Relaxed structures: LiAu3

In LiAu3, every Au atom was replaced by Al, Ga or Pt. Each began in the structure of LiAu3, and the atoms and the lattice relaxed within its symmetry.

LiAu3 (Pm-3m), relaxed in LDA (Quantum ESPRESSO):
{"group": "Pm-3m", "cell": {"a": 3.942}, "sites": [["Au", "3c", 0, 0.5, 0.5], ["Li", "1a", 0, 0, 0]]}

LiAu3 (Pm-3m), relaxed in SCAN (GPAW):
{"group": "Pm-3m", "cell": {"a": 4.009}, "sites": [["Au", "3c", 0, 0.5, 0.5], ["Li", "1a", 0, 0, 0]]}

LiAl3 (Pm-3m), relaxed in LDA (Quantum ESPRESSO):
{"group": "Pm-3m", "cell": {"a": 3.961}, "sites": [["Al", "3c", 0, 0.5, 0.5], ["Li", "1a", 0, 0, 0]]}

LiAl3 (Pm-3m), relaxed in SCAN (GPAW):
{"group": "Pm-3m", "cell": {"a": 3.999}, "sites": [["Al", "3c", 0, 0.5, 0.5], ["Li", "1a", 0, 0, 0]]}

LiGa3 (Pm-3m), relaxed in SCAN (GPAW):
{"group": "Pm-3m", "cell": {"a": 3.996}, "sites": [["Ga", "3c", 0, 0.5, 0.5], ["Li", "1a", 0, 0, 0]]}

LiPt3 (Pm-3m), relaxed in LDA (Quantum ESPRESSO):
{"group": "Pm-3m", "cell": {"a": 3.798}, "sites": [["Li", "1a", 0, 0, 0], ["Pt", "3c", 0, 0.5, 0.5]]}

LiPt3 (Pm-3m), relaxed in SCAN (GPAW):
{"group": "Pm-3m", "cell": {"a": 3.806}, "sites": [["Li", "1a", 0, 0, 0], ["Pt", "3c", 0, 0.5, 0.5]]}

LiPt3 (Pm-3m), held on the lattice of LiAu3, relaxed in PBEsol (VASP):
{"group": "Pm-3m", "cell": {"a": 3.983}, "sites": [["Li", "1a", 0, 0, 0], ["Pt", "3c", 0, 0.5, 0.5]]}

LiPt3 (Pm-3m), held on the lattice of LiAu3, relaxed in LDA (Quantum ESPRESSO):
{"group": "Pm-3m", "cell": {"a": 3.942}, "sites": [["Li", "1a", 0, 0, 0], ["Pt", "3c", 0, 0.5, 0.5]]}

LiPt3 (Pm-3m), held on the lattice of LiAu3, relaxed in SCAN (GPAW):
{"group": "Pm-3m", "cell": {"a": 4.009}, "sites": [["Li", "1a", 0, 0, 0], ["Pt", "3c", 0, 0.5, 0.5]]}
